Relaxed structures: CuAlO2

Shear strain was applied to CuAlO2 between [1-100] and [0001]. The strain is the decrease of the right angle between them, in hundredths of a radian. Only the atoms relaxed in the strained cells.

CuAlO2 (P63/mmc), relaxed in PBEsol+D3(BJ) (GPAW):
{"group": "P6_3/mmc", "cell": {"a": 2.833, "c": 11.304}, "sites": [["Al", "2a", 0, 0, 0], ["Cu", "2c", "1/3", "2/3", 0.25], ["O", "4f", "1/3", "2/3", 0.0858]]}

CuAlO2 (P63/mmc), +2.25% shear strain between [1-100] and [0001], relaxed in HSE06 (VASP):
{"group": "C2/m", "cell": {"a": 4.947, "b": 2.856, "c": 11.309, "beta": 91.29}, "sites": [["Al", "2a", 0, 0, 0], ["Al", "2c", 0, 0, 0.5], ["Cu", "4i", 0.1666, 0.5, 0.75], ["O", "4i", 0.1627, 0.5, 0.915], ["O", "4i", 0.1706, 0.5, 0.585]]}

CuAlO2 (P63/mmc), +2.25% shear strain between [1-100] and [0001], relaxed in PBEsol (VASP):
{"group": "C2/m", "cell": {"a": 4.938, "b": 2.851, "c": 11.285, "beta": 91.29}, "sites": [["Al", "2a", 0, 0, 0], ["Al", "2c", 0, 0, 0.5], ["Cu", "4i", 0.1666, 0.5, 0.75], ["O", "4i", 0.1627, 0.5, 0.9144], ["O", "4i", 0.1706, 0.5, 0.5856]]}

CuAlO2 (P63/mmc), +2.25% shear strain between [1-100] and [0001], relaxed in r2SCAN (VASP):
{"group": "C2/m", "cell": {"a": 4.924, "b": 2.843, "c": 11.316, "beta": 91.29}, "sites": [["Al", "2a", 0, 0, 0], ["Al", "2c", 0, 0, 0.5], ["Cu", "4i", 0.1666, 0.5, 0.75], ["O", "4i", 0.1628, 0.5, 0.9149], ["O", "4i", 0.1706, 0.5, 0.5851]]}

CuAlO2 (P63/mmc), +2.25% shear strain between [1-100] and [0001], relaxed in PBEsol+D3(BJ) (GPAW):
{"group": "C2/m", "cell": {"a": 4.906, "b": 2.832, "c": 11.305, "beta": 91.29}, "sites": [["Al", "2a", 0, 0, 0], ["Al", "2c", 0, 0, 0.5], ["Cu", "4i", 0.1666, 0.5, 0.75], ["O", "4i", 0.1626, 0.5, 0.9142], ["O", "4i", 0.1708, 0.5, 0.5858]]}

CuAlO2 (P63/mmc), +4.5% shear strain between [1-100] and [0001], relaxed in HSE06 (VASP):
{"group": "C2/m", "cell": {"a": 4.948, "b": 2.856, "c": 11.311, "beta": 92.58}, "sites": [["Al", "2a", 0, 0, 0], ["Al", "2c", 0, 0, 0.5], ["Cu", "4i", 0.1664, 0.5, 0.75], ["O", "4i", 0.1587, 0.5, 0.9149], ["O", "4i", 0.1745, 0.5, 0.5851]]}

CuAlO2 (P63/mmc), +4.5% shear strain between [1-100] and [0001], relaxed in PBEsol (VASP):
{"group": "C2/m", "cell": {"a": 4.939, "b": 2.851, "c": 11.287, "beta": 92.58}, "sites": [["Al", "2a", 0, 0, 0], ["Al", "2c", 0, 0, 0.5], ["Cu", "4i", 0.1664, 0.5, 0.75], ["O", "4i", 0.1587, 0.5, 0.9143], ["O", "4i", 0.1745, 0.5, 0.5857]]}

CuAlO2 (P63/mmc), +4.5% shear strain between [1-100] and [0001], relaxed in r2SCAN (VASP):
{"group": "C2/m", "cell": {"a": 4.925, "b": 2.843, "c": 11.318, "beta": 92.58}, "sites": [["Al", "2a", 0, 0, 0], ["Al", "2c", 0, 0, 0.5], ["Cu", "4i", 0.1665, 0.5, 0.75], ["O", "4i", 0.1588, 0.5, 0.9148], ["O", "4i", 0.1744, 0.5, 0.5852]]}

CuAlO2 (P63/mmc), +4.5% shear strain between [1-100] and [0001], relaxed in PBEsol+D3(BJ) (GPAW):
{"group": "C2/m", "cell": {"a": 4.907, "b": 2.832, "c": 11.307, "beta": 92.58}, "sites": [["Al", "2a", 0, 0, 0], ["Al", "2c", 0, 0, 0.5], ["Cu", "4i", 0.1665, 0.5, 0.75], ["O", "4i", 0.1585, 0.5, 0.9141], ["O", "4i", 0.1748, 0.5, 0.5859]]}

CuAlO2 (P63/mmc), +6.75% shear strain between [1-100] and [0001], relaxed in HSE06 (VASP):
{"group": "C2/m", "cell": {"a": 4.949, "b": 2.856, "c": 11.314, "beta": 93.87}, "sites": [["Al", "2a", 0, 0, 0], ["Al", "2c", 0, 0, 0.5], ["Cu", "4i", 0.1661, 0.5, 0.75], ["O", "4i", 0.1548, 0.5, 0.9148], ["O", "4i", 0.1784, 0.5, 0.5852]]}

CuAlO2 (P63/mmc), +6.75% shear strain between [1-100] and [0001], relaxed in PBEsol (VASP):
{"group": "C2/m", "cell": {"a": 4.94, "b": 2.851, "c": 11.291, "beta": 93.87}, "sites": [["Al", "2a", 0, 0, 0], ["Al", "2c", 0, 0, 0.5], ["Cu", "4i", 0.1662, 0.5, 0.75], ["O", "4i", 0.1548, 0.5, 0.9142], ["O", "4i", 0.1784, 0.5, 0.5858]]}

CuAlO2 (P63/mmc), +6.75% shear strain between [1-100] and [0001], relaxed in r2SCAN (VASP):
{"group": "C2/m", "cell": {"a": 4.927, "b": 2.843, "c": 11.322, "beta": 93.87}, "sites": [["Al", "2a", 0, 0, 0], ["Al", "2c", 0, 0, 0.5], ["Cu", "4i", 0.1662, 0.5, 0.75], ["O", "4i", 0.1549, 0.5, 0.9147], ["O", "4i", 0.1783, 0.5, 0.5853]]}

CuAlO2 (P63/mmc), +6.75% shear strain between [1-100] and [0001], relaxed in PBEsol+D3(BJ) (GPAW):
{"group": "C2/m", "cell": {"a": 4.909, "b": 2.832, "c": 11.31, "beta": 93.87}, "sites": [["Al", "2a", 0, 0, 0], ["Al", "2c", 0, 0, 0.5], ["Cu", "4i", 0.1662, 0.5, 0.75], ["O", "4i", 0.1543, 0.5, 0.914], ["O", "4i", 0.1788, 0.5, 0.586]]}
